Relaxed structures: Sc2InAl3N6

Films of Sc2InAl3N6 with (10-10) faces were cut to different thicknesses. Each has the bulk's composition, and bare surfaces. Indices refer to the conventional cell of the ordered crystal (P31m). On the hexagonal axes of the simpler crystal in which Sc and In aren't told apart, (10-10) is of the type {11-20}. The in-plane lattice was held at the bulk's, and all atoms relaxed.

The (10-10) surface of Sc2InAl3N6 (P31m), 4.9 Å film, relaxed in PBEsol (GPAW):
12
Lattice="5.6893 0 0 0 5.3459 0 0 0 16.3527" pbc="T T F"
N 1.873 3.435 6.419
Sc 0.022 2.685 6.454
N 0.086 0.678 6.671
Al 1.708 5.204 6.809
Al 4.797 0.009 8.176
N 2.9 0.477 8.176
In 2.836 2.664 8.176
N 4.848 3.425 8.176
Al 1.708 5.204 9.543
N 0.086 0.678 9.682
Sc 0.022 2.685 9.899
N 1.873 3.435 9.934

The (10-10) surface of Sc2InAl3N6 (P31m), 9.8 Å film, relaxed in PBEsol (GPAW):
24
Lattice="5.6893 0 0 0 5.3459 0 0 0 21.2763" pbc="T T F"
Sc 0.003 2.7 6.372
N 1.836 3.487 6.373
N 0.104 0.754 6.812
Al 1.678 5.202 6.959
In 2.833 2.642 8.046
N 4.809 3.45 8.042
Al 4.763 5.341 8.206
N 2.884 0.479 8.257
Sc 0.008 2.675 9.75
N 0.023 0.513 9.84
N 1.914 3.39 9.843
Al 1.903 5.291 9.889
N 2.868 0.513 11.436
N 4.758 3.39 11.434
Al 4.748 5.291 11.388
Sc 2.852 2.675 11.527
N 0.04 0.479 13.019
Al 1.918 5.341 13.07
In 5.677 2.642 13.23
N 1.964 3.45 13.234
Al 4.523 5.202 14.318
N 2.948 0.754 14.464
Sc 2.848 2.7 14.904
N 4.68 3.487 14.904

The (10-10) surface of Sc2InAl3N6 (P31m), 14.8 Å film, relaxed in PBEsol (GPAW):
36
Lattice="5.6893 0 0 0 5.3459 0 0 0 26.1998" pbc="T T F"
Sc 5.688 2.735 6.361
N 1.824 3.54 6.351
N 0.107 0.811 6.875
Al 1.67 5.234 6.997
In 2.83 2.668 8.006
N 4.796 3.491 8.016
Al 4.755 0.022 8.248
N 2.879 0.513 8.294
Sc 0.004 2.674 9.701
N 1.895 3.414 9.785
N 0.01 0.52 9.895
Al 1.89 5.304 9.924
Sc 2.853 2.653 11.424
N 4.75 3.374 11.376
N 2.865 0.5 11.496
Al 4.75 5.269 11.469
N 0.016 0.41 13.1
In 0.002 2.581 13.1
N 1.958 3.378 13.1
Al 1.921 5.269 13.1
N 2.865 0.5 14.704
Al 4.75 5.269 14.731
Sc 2.853 2.653 14.775
N 4.75 3.374 14.823
N 0.01 0.52 16.305
Al 1.89 5.304 16.276
N 1.895 3.414 16.414
Sc 0.004 2.674 16.499
N 2.879 0.513 17.905
Al 4.755 0.022 17.952
In 2.83 2.668 18.194
N 4.796 3.491 18.184
Al 1.67 5.234 19.203
N 0.107 0.811 19.325
Sc 5.688 2.735 19.839
N 1.824 3.54 19.848
